Relaxed structures: Al4N3P

One point defect at a time was put into strained Al4N3P: Al vacancy (site 4 of 4); N-on-P antisite. The perfect cell has 32 atoms. Its lattice was held, and the atoms relaxed.

A neutral N-on-P antisite in Al4N3P (Pm), under +1.5% of biaxial strain in the (001) plane (on the ordered crystal's own axes), 32-atom cell, relaxed in PBE (VASP):
32
Lattice="-5.3537 0 -5.7348 5.4604 0 -5.7293 5.407 -6.698 0.0027" pbc="T T T"
P 2.109 -3.378 -10.521
Al 0.12 0 -10.5
N 4.912 -5.06 -9.482
Al 2.793 -1.493 -9.493
Al 3.002 -5.073 -9.267
N 7.561 -5.095 -7.691
N 2.154 -1.603 -7.694
N 2.146 -5.039 -7.562
Al 5.554 -5.047 -7.612
Al 0.147 -1.651 -7.614
Al 2.86 -3.298 -6.944
Al 2.947 0 -6.884
N -0.584 -3.354 -6.794
N 4.823 -3.344 -6.791
N -0.654 0 -6.702
Al -2.665 0 -6.64
Al 5.087 -3.371 -4.774
Al -0.32 -3.327 -4.776
P 2.056 -3.32 -4.789
N -3.322 0 -4.779
Al -0.231 0 -4.767
P 2.065 0 -4.799
Al 2.74 -5.205 -3.761
N 4.683 -5.074 -3.775
N -0.724 -1.624 -3.777
N 4.859 -1.638 -3.75
Al 2.949 -1.625 -3.535
Al 5.496 -5.024 -1.937
Al 0.089 -1.674 -1.939
N 2.093 -1.659 -1.83
Al 2.807 -3.4 -1.211
N -0.528 0 -1
